Relaxed structures: YW6P4Cl4

A uniaxial stress strained YW6P4Cl4 along [010]. Positive strain is tensile. Indices refer to the conventional cell of the ordered crystal (P-1). The atoms and the rest of the lattice relaxed, so that the only stress is the imposed one.

YW6P4Cl4 (P-1), -0.8% uniaxial strain along [010], relaxed in PBE (Quantum ESPRESSO):
{"group": "P-1", "cell": {"a": 6.512, "b": 6.557, "c": 6.597, "alpha": 91.78, "beta": 94.23, "gamma": 91.4}, "sites": [["Cl", "2i", 0.2373, 0.2319, 0.7617], ["Cl", "2i", 0.3893, 0.7721, 0.8706], ["P", "2i", 0.1088, 0.3645, 0.2454], ["P", "2i", 0.248, 0.8648, 0.3618], ["W", "2i", 0.225, 0.5621, 0.5692], ["W", "2i", 0.4119, 0.2155, 0.4415], ["W", "2i", 0.4257, 0.5702, 0.2291], ["Y", "1a", 0, 0, 0]]}

YW6P4Cl4 (P-1), -1.6% uniaxial strain along [010], relaxed in PBE (Quantum ESPRESSO):
{"group": "P-1", "cell": {"a": 6.46, "b": 6.566, "c": 6.604, "alpha": 92.07, "beta": 93.97, "gamma": 91.08}, "sites": [["Cl", "2i", 0.236, 0.2335, 0.7618], ["Cl", "2i", 0.3885, 0.7746, 0.8711], ["P", "2i", 0.1096, 0.3642, 0.2447], ["P", "2i", 0.2469, 0.8648, 0.3631], ["W", "2i", 0.2245, 0.5628, 0.5694], ["W", "2i", 0.4116, 0.2144, 0.4416], ["W", "2i", 0.426, 0.5695, 0.2286], ["Y", "1a", 0, 0, 0]]}

YW6P4Cl4 (P-1), -2.4% uniaxial strain along [010], relaxed in PBE (Quantum ESPRESSO):
{"group": "P-1", "cell": {"a": 6.408, "b": 6.579, "c": 6.607, "alpha": 92.29, "beta": 93.82, "gamma": 90.86}, "sites": [["Cl", "2i", 0.2346, 0.2343, 0.7613], ["Cl", "2i", 0.3885, 0.7769, 0.8712], ["P", "2i", 0.1098, 0.3643, 0.2434], ["P", "2i", 0.2464, 0.8646, 0.3637], ["W", "2i", 0.224, 0.5631, 0.5694], ["W", "2i", 0.4109, 0.2137, 0.4412], ["W", "2i", 0.4265, 0.5691, 0.2276], ["Y", "1a", 0, 0, 0]]}

YW6P4Cl4 (P-1), -2.4% uniaxial strain along [010], other dimensions held, relaxed in PBE (Quantum ESPRESSO):
{"group": "P-1", "cell": {"a": 6.408, "b": 6.547, "c": 6.594, "alpha": 91.53, "beta": 94.36, "gamma": 91.66}, "sites": [["Cl", "2i", 0.2347, 0.2298, 0.7604], ["Cl", "2i", 0.3905, 0.7731, 0.8705], ["P", "2i", 0.1066, 0.3652, 0.2422], ["P", "2i", 0.2466, 0.864, 0.3622], ["W", "2i", 0.2237, 0.5608, 0.5692], ["W", "2i", 0.4094, 0.2141, 0.4408], ["W", "2i", 0.4253, 0.5718, 0.2271], ["Y", "1a", 0, 0, 0]]}
